Tetragonal Zr8C4O from first principles

The starting structure is a calculated one, made by putting other elements into a structure from the Materials Project or the Crystallography Open Database and relaxing it with the learned potential PET-OMat.

Method
Structure relaxed by r2SCAN in the program VASP. Also run on that structure: LDA (VASP). Relaxed separately: PBEsol (Quantum ESPRESSO) and the machine-learned potential SevenNet-0.

Computing times, on virtual CPUs of a shared Intel Xeon server
Method | k-points | One run
r2SCAN (VASP) | 6×6×3 | not given
r2SCAN (GPAW) | 6×6×3 | 23 min on 8 CPUs
PBEsol (Quantum ESPRESSO) | 6×6×3 | not given
LDA (VASP) | 6×6×3 | not given
r2SCAN-L (VASP) | 6×6×3 | not given
rSCAN (VASP) | 6×6×3 | not given
SevenNet-0 | n/a | under 1 s on 1 CPU
One run is the wall time to compute the 13-atom cell from scratch, at fixed geometry with those k-points, plus any analysis of its bands, orbitals and charges, which differs between methods.

The formation energy's elemental references include diamond-cubic C. The density of states is a broadened average over interpolated bands, and can be 20% or more from the value at the Fermi level itself. The k-mesh alone can make changes of about 3% in the density of states, so its trend here is hardly resolved.

Structure
The crystal is tetragonal (P-4m2). Its primitive cell in fractional coordinates:
a, b, c = 4.636, 4.636, 9.585 Å; α, β, γ = 90°, 90°, 90°
C 0 0 0
C 0.5 0.5 0.5
C 0 0.5 0.2441
C 0.5 0 0.7559
O 0.5 0.5 0
Zr 0 0 0.2427
Zr 0 0 0.7573
Zr 0.5 0.5 0.261
Zr 0.5 0.5 0.739
Zr 0 0.5 0.014
Zr 0.5 0 0.986
Zr 0 0.5 0.4873
Zr 0.5 0 0.5127

Properties
Method | Formation energy (eV/atom) | Volume per atom (Å³) | Bulk modulus (GPa) | Density of states within 0.4 eV of E_F (states/eV per atom)
r2SCAN | −1.124 | 15.85 | n/a | 0.48
PBEsol | −1.030 | 15.37 | n/a | 0.54
SevenNet-0 | −0.948 | 16.08 | 148 | n/a
LDA | n/a | n/a | n/a | 0.55

It has no band gap in r2SCAN, and the states at the Fermi level are mainly Zr d.

Stability
At 0 K, SevenNet-0 finds no imaginary vibration in a supercell of 52 atoms.